Relaxed structures: Bi2O3

Films of Bi2O3 were cut with (010) or (100) faces. Each has the bulk's composition, and bare surfaces. The in-plane lattice was held at the bulk's, and all atoms relaxed.

The (010) surface of Bi2O3 (P21/c), 8.1 Å film, relaxed in r2SCAN (VASP):
20
Lattice="7.4978 -0.0197 0 -2.2619 5.4285 0 0 0 20.347" pbc="T T F"
Bi 2.616 0.072 6.61
O 0.959 1.379 6.573
O -0.697 3.959 7.604
Bi 4.579 3.023 7.72
O 2.07 4.126 7.859
O 3.203 1.222 8.318
Bi 0.624 2.389 8.377
O 5.912 1.522 8.48
O 4.361 4.009 9.544
Bi 2.553 5.344 9.522
O 0.612 4.019 10.803
Bi -1.196 5.353 10.825
O 2.163 1.532 11.867
O 6.952 1.212 12.03
Bi 4.372 2.379 11.97
O -1.679 4.136 12.488
Bi 0.83 3.033 12.627
O 3.052 3.949 12.743
Bi 6.364 0.062 13.737
O 4.708 1.369 13.774

The (100) surface of Bi2O3 (P21/c), 10.8 Å film, relaxed in r2SCAN (VASP):
40
Lattice="8.1804 0 0 0 7.4978 0 0 0 23.6048" pbc="T T F"
Bi 2.076 2.583 6.773
Bi 2.014 6.332 6.773
O 2.501 0.706 7.774
O 0.174 2.234 7.816
O 3.895 2.955 7.801
O 1.589 4.455 7.774
O 3.917 5.982 7.816
O 0.195 6.704 7.801
Bi 4.529 0.583 8.857
Bi 7.741 4.332 8.857
Bi 0.431 0.715 9.339
Bi 3.66 4.464 9.339
O 6.596 0.488 10.156
O 5.675 4.237 10.156
O 3.833 2.029 10.52
O 0.317 3.065 10.463
O 0.257 5.778 10.52
O 3.774 6.814 10.463
Bi 5.547 2.566 11.689
Bi 6.724 6.315 11.689
Bi 2.634 0.436 11.916
Bi 1.456 4.185 11.916
O 4.347 0.974 13.085
O 4.407 3.687 13.142
O 7.923 4.723 13.085
O 7.864 7.435 13.142
O 1.584 2.515 13.449
O 2.506 6.264 13.449
Bi 7.75 2.288 14.265
Bi 4.521 6.036 14.265
Bi 3.651 2.42 14.748
Bi 0.439 6.169 14.748
O 4.285 0.048 15.803
O 8.007 0.769 15.789
O 5.679 2.296 15.83
O 7.985 3.797 15.803
O 4.264 4.518 15.789
O 6.591 6.045 15.83
Bi 6.104 0.419 16.831
Bi 6.166 4.168 16.831

The (100) surface of Bi2O3 (P21/c), 10.8 Å film, relaxed in PBEsol (VASP):
40
Lattice="8.0803 0 0 0 7.4111 0 0 0 23.6048" pbc="T T F"
Bi 2.054 2.557 6.765
Bi 1.986 6.262 6.765
O 2.448 0.699 7.793
O 0.135 2.217 7.781
O 3.888 2.896 7.8
O 1.592 4.405 7.793
O 3.906 5.923 7.781
O 0.152 6.602 7.8
Bi 4.49 0.602 8.85
Bi 7.631 4.308 8.85
Bi 0.424 0.725 9.342
Bi 3.616 4.431 9.342
O 6.489 0.519 10.193
O 5.632 4.224 10.193
O 0.335 3.013 10.437
O 3.705 6.718 10.437
O 3.767 2.031 10.531
O 0.273 5.736 10.531
Bi 5.507 2.524 11.707
Bi 6.613 6.229 11.707
Bi 2.573 0.444 11.898
Bi 1.467 4.15 11.898
O 4.314 0.937 13.073
O 7.807 4.643 13.073
O 4.375 3.661 13.168
O 7.746 7.366 13.168
O 1.592 2.449 13.412
O 2.449 6.155 13.412
Bi 7.657 2.243 14.263
Bi 4.464 5.949 14.263
Bi 3.59 2.366 14.755
Bi 0.45 6.071 14.755
O 4.193 0.072 15.805
O 7.946 0.751 15.824
O 5.632 2.269 15.812
O 7.928 3.777 15.805
O 4.175 4.457 15.824
O 6.489 5.974 15.812
Bi 6.026 0.411 16.84
Bi 6.095 4.117 16.84
